Relaxed structures: Hf4SnC2Se

In Hf4SnC2Se, one Se atom in 4 was replaced by S, Cl or Br. All runs used one cell of 32 atoms, in which the atoms and the lattice relaxed.

Hf4SnC2Se (P-6m2), relaxed in HSE12s:
{"group": "P-6m2", "cell": {"a": 3.381, "c": 13.395}, "sites": [["C", "2h", "1/3", "2/3", 0.2662], ["Hf", "2g", 0, 0, 0.3555], ["Hf", "2i", "2/3", "1/3", 0.1764], ["Se", "1f", "2/3", "1/3", 0.5], ["Sn", "1a", 0, 0, 0]]}

Hf4SnC2Se (P-6m2), relaxed in HSE06:
{"group": "P-6m2", "cell": {"a": 3.382, "c": 13.395}, "sites": [["C", "2i", "2/3", "1/3", 0.266], ["Hf", "2g", 0, 0, 0.3554], ["Hf", "2h", "1/3", "2/3", 0.1763], ["Se", "1d", "1/3", "2/3", 0.5], ["Sn", "1a", 0, 0, 0]]}

S substituting for Se in Hf4SnC2Se (P-6m2), 1 in 4, relaxed in r2SCAN:
{"group": "P-6m2", "cell": {"a": 6.762, "c": 13.33}, "sites": [["C", "2i", "2/3", "1/3", 0.2686], ["C", "6n", 0.1666, 0.3332, 0.267], ["Hf", "2g", 0, 0, 0.1762], ["Hf", "2h", "1/3", "2/3", 0.3556], ["Hf", "6n", 0.3292, 0.1646, 0.3574], ["Hf", "6n", 0.5004, 0.0008, 0.177], ["S", "1b", 0, 0, 0.5], ["Se", "3k", 0.0009, 0.5004, 0.5], ["Sn", "1c", "1/3", "2/3", 0], ["Sn", "3j", 0.3337, 0.1669, 0]]}

S substituting for Se in Hf4SnC2Se (P-6m2), 1 in 4, relaxed in PBEsol:
{"group": "P-6m2", "cell": {"a": 6.689, "c": 13.294}, "sites": [["C", "2i", "2/3", "1/3", 0.2683], ["C", "6n", 0.1665, 0.3331, 0.2666], ["Hf", "2g", 0, 0, 0.1762], ["Hf", "2h", "1/3", "2/3", 0.3568], ["Hf", "6n", 0.3291, 0.1645, 0.3587], ["Hf", "6n", 0.5004, 0.0009, 0.177], ["S", "1b", 0, 0, 0.5], ["Se", "3k", 0.001, 0.5005, 0.5], ["Sn", "1c", "1/3", "2/3", 0], ["Sn", "3j", 0.3337, 0.1669, 0]]}

S substituting for Se in Hf4SnC2Se (P-6m2), 1 in 4, relaxed in HSE12s:
{"group": "P-6m2", "cell": {"a": 6.75, "c": 13.348}, "sites": [["C", "2i", "2/3", "1/3", 0.2686], ["C", "6n", 0.1666, 0.3332, 0.2671], ["Hf", "2g", 0, 0, 0.1767], ["Hf", "2h", "1/3", "2/3", 0.356], ["Hf", "6n", 0.3294, 0.1647, 0.3578], ["Hf", "6n", 0.5004, 0.0007, 0.1774], ["S", "1b", 0, 0, 0.5], ["Se", "3k", 0.0009, 0.5005, 0.5], ["Sn", "1c", "1/3", "2/3", 0], ["Sn", "3j", 0.3337, 0.1669, 0]]}

S substituting for Se in Hf4SnC2Se (P-6m2), 1 in 4, relaxed in HSE06:
{"group": "P-6m2", "cell": {"a": 6.751, "c": 13.346}, "sites": [["C", "2i", "2/3", "1/3", 0.2685], ["C", "6n", 0.1666, 0.3332, 0.2669], ["Hf", "2g", 0, 0, 0.1765], ["Hf", "2h", "1/3", "2/3", 0.3559], ["Hf", "6n", 0.3293, 0.1647, 0.3576], ["Hf", "6n", 0.5004, 0.0007, 0.1772], ["S", "1b", 0, 0, 0.5], ["Se", "3k", 0.0009, 0.5005, 0.5], ["Sn", "1c", "1/3", "2/3", 0], ["Sn", "3j", 0.3337, 0.1669, 0]]}

Cl substituting for Se in Hf4SnC2Se (P-6m2), 1 in 4, relaxed in r2SCAN:
{"group": "P-6m2", "cell": {"a": 6.76, "c": 13.412}, "sites": [["C", "2i", "2/3", "1/3", 0.2657], ["C", "6n", 0.1668, 0.3335, 0.2662], ["Cl", "1b", 0, 0, 0.5], ["Hf", "2g", 0, 0, 0.1763], ["Hf", "2h", "1/3", "2/3", 0.3543], ["Hf", "6n", 0.0003, 0.5001, 0.1757], ["Hf", "6n", 0.3363, 0.1681, 0.353], ["Se", "3k", 0.5003, 0.0007, 0.5], ["Sn", "1c", "1/3", "2/3", 0], ["Sn", "3j", 0.332, 0.166, 0]]}

Cl substituting for Se in Hf4SnC2Se (P-6m2), 1 in 4, relaxed in PBEsol:
{"group": "P-6m2", "cell": {"a": 6.685, "c": 13.365}, "sites": [["C", "2i", "2/3", "1/3", 0.2659], ["C", "6n", 0.1668, 0.3336, 0.2657], ["Cl", "1b", 0, 0, 0.5], ["Hf", "2g", 0, 0, 0.1761], ["Hf", "2h", "1/3", "2/3", 0.3557], ["Hf", "6n", 0.0001, 0.5001, 0.1758], ["Hf", "6n", 0.3347, 0.1674, 0.3548], ["Se", "3k", 0.5003, 0.0006, 0.5], ["Sn", "1c", "1/3", "2/3", 0], ["Sn", "3j", 0.3322, 0.1661, 0]]}

Cl substituting for Se in Hf4SnC2Se (P-6m2), 1 in 4, relaxed in HSE12s:
{"group": "P-6m2", "cell": {"a": 6.748, "c": 13.428}, "sites": [["C", "2i", "2/3", "1/3", 0.2658], ["C", "6n", 0.1668, 0.3335, 0.2662], ["Cl", "1b", 0, 0, 0.5], ["Hf", "2g", 0, 0, 0.1767], ["Hf", "2h", "1/3", "2/3", 0.3547], ["Hf", "6n", 0.0002, 0.5001, 0.1761], ["Hf", "6n", 0.3361, 0.168, 0.3535], ["Se", "3k", 0.5003, 0.0007, 0.5], ["Sn", "1c", "1/3", "2/3", 0], ["Sn", "3j", 0.3319, 0.166, 0]]}

Cl substituting for Se in Hf4SnC2Se (P-6m2), 1 in 4, relaxed in HSE06:
{"group": "P-6m2", "cell": {"a": 6.749, "c": 13.429}, "sites": [["C", "2i", "2/3", "1/3", 0.2656], ["C", "6n", 0.1668, 0.3335, 0.266], ["Cl", "1b", 0, 0, 0.5], ["Hf", "2g", 0, 0, 0.1766], ["Hf", "2h", "1/3", "2/3", 0.3545], ["Hf", "6n", 0.0002, 0.5001, 0.176], ["Hf", "6n", 0.336, 0.168, 0.3533], ["Se", "3k", 0.5003, 0.0007, 0.5], ["Sn", "1c", "1/3", "2/3", 0], ["Sn", "3j", 0.3319, 0.166, 0]]}

Br substituting for Se in Hf4SnC2Se (P-6m2), 1 in 4, relaxed in r2SCAN:
{"group": "P-6m2", "cell": {"a": 6.773, "c": 13.449}, "sites": [["Br", "1b", 0, 0, 0.5], ["C", "2i", "2/3", "1/3", 0.2635], ["C", "6n", 0.1668, 0.3337, 0.2653], ["Hf", "2g", 0, 0, 0.176], ["Hf", "2h", "1/3", "2/3", 0.354], ["Hf", "6n", 0.0009, 0.5005, 0.1749], ["Hf", "6n", 0.3389, 0.1694, 0.3513], ["Se", "3k", 0.5007, 0.0014, 0.5], ["Sn", "1c", "1/3", "2/3", 0], ["Sn", "3j", 0.3319, 0.1659, 0]]}

Br substituting for Se in Hf4SnC2Se (P-6m2), 1 in 4, relaxed in PBEsol:
{"group": "P-6m2", "cell": {"a": 6.699, "c": 13.401}, "sites": [["Br", "1b", 0, 0, 0.5], ["C", "2i", "2/3", "1/3", 0.2635], ["C", "6n", 0.1669, 0.3338, 0.2648], ["Hf", "2g", 0, 0, 0.1758], ["Hf", "2h", "1/3", "2/3", 0.3553], ["Hf", "6n", 0.0009, 0.5004, 0.175], ["Hf", "6n", 0.3378, 0.1689, 0.353], ["Se", "3k", 0.5007, 0.0013, 0.5], ["Sn", "1c", "1/3", "2/3", 0], ["Sn", "3j", 0.332, 0.166, 0]]}

Br substituting for Se in Hf4SnC2Se (P-6m2), 1 in 4, relaxed in HSE12s:
{"group": "P-6m2", "cell": {"a": 6.76, "c": 13.464}, "sites": [["Br", "1b", 0, 0, 0.5], ["C", "2i", "2/3", "1/3", 0.2637], ["C", "6n", 0.1669, 0.3337, 0.2653], ["Hf", "2g", 0, 0, 0.1764], ["Hf", "2h", "1/3", "2/3", 0.3544], ["Hf", "6n", 0.0008, 0.5004, 0.1754], ["Hf", "6n", 0.3384, 0.1692, 0.352], ["Se", "3k", 0.5007, 0.0014, 0.5], ["Sn", "1c", "1/3", "2/3", 0], ["Sn", "3j", 0.3318, 0.1659, 0]]}

Br substituting for Se in Hf4SnC2Se (P-6m2), 1 in 4, relaxed in HSE06:
{"group": "P-6m2", "cell": {"a": 6.76, "c": 13.465}, "sites": [["Br", "1b", 0, 0, 0.5], ["C", "2i", "2/3", "1/3", 0.2635], ["C", "6n", 0.1669, 0.3338, 0.2651], ["Hf", "2g", 0, 0, 0.1762], ["Hf", "2h", "1/3", "2/3", 0.3542], ["Hf", "6n", 0.0008, 0.5004, 0.1752], ["Hf", "6n", 0.3384, 0.1692, 0.3518], ["Se", "3k", 0.5007, 0.0014, 0.5], ["Sn", "1c", "1/3", "2/3", 0], ["Sn", "3j", 0.3318, 0.1659, 0]]}
